Relaxed structures: Mn4Ni3Pd

Hydrostatic pressure was applied to Mn4Ni3Pd. The atoms and the lattice relaxed at each pressure.

Mn4Ni3Pd (Im-3m), at 4 GPa, spin-polarized, relaxed in LDA (Quantum ESPRESSO):
{"group": "Im-3m", "cell": {"a": 5.677}, "sites": [["Mn", "8c", 0.25, 0.25, 0.25], ["Ni", "6b", 0, 0, 0.5], ["Pd", "2a", 0, 0, 0]]}

Mn4Ni3Pd (Im-3m), at 8 GPa, spin-polarized, relaxed in LDA (Quantum ESPRESSO):
{"group": "Im-3m", "cell": {"a": 5.641}, "sites": [["Mn", "8c", 0.25, 0.25, 0.25], ["Ni", "6b", 0, 0, 0.5], ["Pd", "2a", 0, 0, 0]]}

Mn4Ni3Pd (Im-3m), at 12 GPa, spin-polarized, relaxed in LDA (Quantum ESPRESSO):
{"group": "Im-3m", "cell": {"a": 5.61}, "sites": [["Mn", "8c", 0.25, 0.25, 0.25], ["Ni", "6b", 0, 0, 0.5], ["Pd", "2a", 0, 0, 0]]}
